Computed properties of CaGeS2 (Pm)

This crystal was built from CaGeSe2 (Pm) by replacing Se by S.

Structure relaxed by PBEsol in the program Quantum ESPRESSO. Also run on that structure: G0W0@HSE06 (VASP).

Computing times, on virtual CPUs of a shared Intel Xeon server
Method | k-points | One run
PBEsol (Quantum ESPRESSO) | 7×8×5 | 2.3 min on 1 CPU
r2SCAN (VASP) | 7×8×5 | not given
SCAN+rVV10 (VASP) | 7×8×5 | not given
DD-PBE0 (VASP) | 4×4×3 | not given
HSE06 (VASP) | 4×4×3 | not given
G0W0@HSE06 (VASP) | 4×4×3 | not given
evGW0@PBEsol (VASP) | 4×4×3 | not given
One run is the wall time to compute the 4-atom cell from scratch, at fixed geometry with those k-points, plus any analysis of its bands, orbitals and charges, which differs between methods. One run of DD-PBE0 (VASP) leaves out the run for its permittivity.

The G0W0@HSE06 k-mesh misses a band edge, which was reached by a step of 0.35 eV along the PBEsol bands. The formation energy's elemental references include the S8 molecule. A mobility here is the drift mobility that phonons alone allow, with no impurities, defects or alloy disorder; a Hall mobility can be 0.6 to 2 times that. It is from the Boltzmann equation at its own method's geometry, with bands fitted to a separate HSE06 run and spin–orbit coupling added. The phonons and couplings are PBEsol's, as the program for them takes no meta-GGA. The phonons are adjusted to match the speeds of sound and zone-centre vibrations of that method, and PBEsol's permittivity is lowered by a rule tuned to measured ones. In tests with r2SCAN the mobility was 0.7 to 1.2 times the highest measured one for the purest crystals (Si, Ge, GaAs and InP). Across 33 crystals this ratio was typically 1.3, as it was with PBEsol, and between 0.8 and 5 in four cases out of five. A change of under about 10% can be numerical.

Method | Band gap (eV) | Formation energy (eV/atom) | Volume per atom (Å³) | Electron mobility at 300 K (mean over directions), in cm²/(V s)
PBEsol | 0.68 | −1.256 | 21.46 | 147
G0W0@HSE06 | 1.10 | n/a | n/a | n/a

In PBEsol the gap is nearly direct; the valence edge is mainly S p and Ge s; the conduction edge is mainly Ge p. The self-consistent evGW0@PBEsol in the program VASP gives a band gap of 0.96 eV. r2SCAN in the program VASP disagrees on the electron mobility at 300 K (mean over directions), giving 104 cm²/(V s).

At 0 K, PBEsol finds no imaginary vibration at the zone centre.

data_CaGeS2
_symmetry_space_group_name_H-M 'Pm'
_symmetry_Int_Tables_number 6
_cell_length_a 3.972
_cell_length_b 3.875
_cell_length_c 5.576
_cell_angle_alpha 90
_cell_angle_beta 90.4
_cell_angle_gamma 90
loop_
_atom_site_label
_atom_site_fract_x
_atom_site_fract_y
_atom_site_fract_z
Ca1 0.0106 0 0.0058
Ge1 0.5436 0.5 0.531
S1 0.9557 0 0.5085
S2 0.5135 0.5 0.9731